Relaxed structures: Mn2ZnGa

In Mn2ZnGa, one Ga atom in 8 was replaced by Al, In or Sn. All runs used one cell of 32 atoms, in which the atoms and the lattice relaxed.

Mn2ZnGa (P4/mmm), spin-polarized, relaxed in r2SCAN:
{"group": "P4/mmm", "cell": {"a": 3.856, "c": 3.68}, "sites": [["Ga", "1c", 0.5, 0.5, 0], ["Mn", "2e", 0, 0.5, 0.5], ["Zn", "1a", 0, 0, 0]]}

Al substituting for Ga in Mn2ZnGa (P4/mmm), 1 in 8, spin-polarized, relaxed in r2SCAN:
{"group": "I4/mmm", "cell": {"a": 7.709, "c": 14.722}, "sites": [["Al", "2b", 0, 0, 0.5], ["Ga", "2a", 0, 0, 0], ["Ga", "4c", 0, 0.5, 0], ["Ga", "4d", 0, 0.5, 0.25], ["Ga", "4e", 0, 0, 0.2506], ["Mn", "16n", 0, 0.2498, 0.1252], ["Mn", "16n", 0, 0.2502, 0.375], ["Zn", "8f", 0.25, 0.25, 0.25], ["Zn", "8h", 0.2487, 0.2487, 0.5]]}

Al substituting for Ga in Mn2ZnGa (P4/mmm), 1 in 8, spin-polarized, relaxed in PBEsol:
{"group": "I4/mmm", "cell": {"a": 7.588, "c": 14.117}, "sites": [["Al", "2a", 0, 0, 0], ["Ga", "2b", 0, 0, 0.5], ["Ga", "4c", 0, 0.5, 0], ["Ga", "4d", 0, 0.5, 0.25], ["Ga", "4e", 0, 0, 0.2493], ["Mn", "16n", 0, 0.2496, 0.3749], ["Mn", "16n", 0, 0.2507, 0.1252], ["Zn", "8f", 0.25, 0.25, 0.25], ["Zn", "8h", 0.2489, 0.2489, 0]]}

In substituting for Ga in Mn2ZnGa (P4/mmm), 1 in 8, spin-polarized, relaxed in r2SCAN:
{"group": "I4/mmm", "cell": {"a": 7.924, "c": 14.603}, "sites": [["Ga", "2a", 0, 0, 0], ["Ga", "4c", 0, 0.5, 0], ["Ga", "4d", 0, 0.5, 0.25], ["Ga", "4e", 0, 0, 0.251], ["In", "2b", 0, 0, 0.5], ["Mn", "16n", 0, 0.2485, 0.1255], ["Mn", "16n", 0, 0.2559, 0.3721], ["Zn", "8f", 0.25, 0.25, 0.25], ["Zn", "8h", 0.2475, 0.2475, 0]]}

In substituting for Ga in Mn2ZnGa (P4/mmm), 1 in 8, spin-polarized, relaxed in PBEsol:
{"group": "I4/mmm", "cell": {"a": 7.621, "c": 14.24}, "sites": [["Ga", "2a", 0, 0, 0], ["Ga", "4c", 0, 0.5, 0], ["Ga", "4d", 0, 0.5, 0.25], ["Ga", "4e", 0, 0, 0.2514], ["In", "2b", 0, 0, 0.5], ["Mn", "16n", 0, 0.2489, 0.1259], ["Mn", "16n", 0, 0.2566, 0.3724], ["Zn", "8f", 0.25, 0.25, 0.25], ["Zn", "8h", 0.2468, 0.2468, 0]]}

Sn substituting for Ga in Mn2ZnGa (P4/mmm), 1 in 8, spin-polarized, relaxed in r2SCAN:
{"group": "I4/mmm", "cell": {"a": 7.873, "c": 14.832}, "sites": [["Ga", "2b", 0, 0, 0.5], ["Ga", "4c", 0, 0.5, 0], ["Ga", "4d", 0, 0.5, 0.25], ["Ga", "4e", 0, 0, 0.2501], ["Mn", "16n", 0, 0.2491, 0.3747], ["Mn", "16n", 0, 0.2551, 0.1282], ["Sn", "2a", 0, 0, 0], ["Zn", "8f", 0.25, 0.25, 0.25], ["Zn", "8h", 0.2457, 0.2457, 0.5]]}

Sn substituting for Ga in Mn2ZnGa (P4/mmm), 1 in 8, spin-polarized, relaxed in PBEsol:
{"group": "I4/mmm", "cell": {"a": 7.602, "c": 14.297}, "sites": [["Ga", "2b", 0, 0, 0.5], ["Ga", "4c", 0, 0.5, 0], ["Ga", "4d", 0, 0.5, 0.25], ["Ga", "4e", 0, 0, 0.2495], ["Mn", "16n", 0, 0.2498, 0.3741], ["Mn", "16n", 0, 0.2552, 0.1273], ["Sn", "2a", 0, 0, 0], ["Zn", "8f", 0.25, 0.25, 0.25], ["Zn", "8h", 0.245, 0.245, 0.5]]}
